Crystal record: TiRu2GeO8 (Immm)

TiRu2GeO8 was modelled from RuO2 (P42/mnm) by replacing 25% of the Ru by Ti in an ordered pattern, then replacing 33.3% of the Ru by Ge in an ordered pattern.

The geometry is from PBE (VASP, 520 eV cutoff) under symmetry constraints. Single-point runs followed with r2SCAN (VASP). Values from the machine-learned potential SevenNet-0 follow a separate relaxation.

Computing times, on virtual CPUs of a shared server
Method | k-points | One run
PBE (VASP) | 7×7×7 | 4.3 min on 8 CPUs
r2SCAN (VASP) | 7×7×7 | 8.3 min on 8 CPUs
SevenNet-0 | n/a | under 1 s on 1 CPU
One run is the wall time to compute the 12-atom cell from scratch, at fixed geometry with those k-points, plus any analysis of its bands, orbitals and charges, which differs between methods.

PBE often misses the gap of magnetic compounds like this one. Bulk TiRu2GeO8 was computed with parallel spins. At its relaxed geometry under PBE, one antiparallel start ends about 40 meV per magnetic atom higher, and no other order was tried.

The crystal is orthorhombic (Immm). Its primitive cell in extended XYZ format, in Å:
12
Lattice="-2.9593 -3.3244 3.2463 -2.9593 3.3244 3.2463 -2.9593 3.3244 -3.2463" pbc="T T T"
O -4.439 1.382 0
O -1.48 1.257 0
O -7.398 1.942 3.246
O -4.439 2.067 3.246
O -5.86 0 4.486
O -5.977 3.324 1.24
O -5.86 0 2.006
O -3.018 0 2.006
Ti -4.439 3.324 0
Ge -4.439 0 3.246
Ru -5.846 0 0
Ru -3.032 0 0

Property | Method and value
Formation energy (eV/atom) | PBE gives −1.593, SevenNet-0 gives −1.610
Spin moment per atom (μB) | PBE gives 0.17, r2SCAN gives 0.33
Volume per atom (Å³) | PBE gives 10.65, SevenNet-0 gives 10.63
Bulk modulus (GPa) | SevenNet-0 gives 219

It has no band gap in PBE, and the states at the Fermi level are mainly Ru d and O p. Local-orbital PBEsol in the program SIESTA disagrees on the spin moment per atom, giving 0.00 μB.

At 0 K, SevenNet-0 finds no imaginary vibration at the zone centre. Its PBE energy of mixing from TiRu3O8 and TiGe3O8 in the Immm structure is +61 meV/atom.